Cubic Ba7CaZr8O24 from first principles

Ba7CaZr8O24 was derived from Sr7CaTi8O24 (Pm-3m) by replacing Ti by Zr, then replacing Sr by Ba.

Method
Structure relaxed by PBE in the program VASP. Relaxed separately: the machine-learned potential MACE-MPA-0.

Computing times, on virtual CPUs of a shared server
Method | k-points | One run
PBE (VASP) | 3×3×3 | 4.9 min on 6 CPUs
MACE-MPA-0 | n/a | 1.1 s on 1 CPU
One run is the wall time to compute the 40-atom cell from scratch, at fixed geometry with those k-points, plus any analysis of its bands, orbitals and charges, which differs between methods.

A machine-learned potential finds that this structure, once disturbed, distorts and gains at least 6 meV per atom.

Structure
data_Ba7CaZr8O24
_symmetry_space_group_name_H-M 'Pm-3m'
_symmetry_Int_Tables_number 221
_cell_length_a 8.448
_cell_length_b 8.448
_cell_length_c 8.448
_cell_angle_alpha 90
_cell_angle_beta 90
_cell_angle_gamma 90
loop_
_atom_site_label
_atom_site_fract_x
_atom_site_fract_y
_atom_site_fract_z
O1 0.2535 0.2535 0.5
O2 0 0.2513 0.2513
Ca1 0.5 0.5 0.5
Zr1 0.2514 0.2514 0.2514
Ba1 0 0.5 0.5
Ba2 0 0 0.5
Ba3 0 0 0

Zr has 6 O at 2.10 to 2.12 Å.

Properties
Method | Band gap (eV) | Formation energy (eV/atom) | Volume per atom (Å³) | Harmonic-mean electron mass (m_e)
PBE | 3.14 | −3.276 | 15.07 | 0.503
MACE-MPA-0 | n/a | −3.360 | 15.29 | n/a

In PBE the gap is direct; the valence edge is mainly O p; the conduction edge is mainly Zr d.

Stability
At 0 K, MACE-MPA-0 finds it unstable, with imaginary vibration at the zone centre (down to 107i cm⁻¹).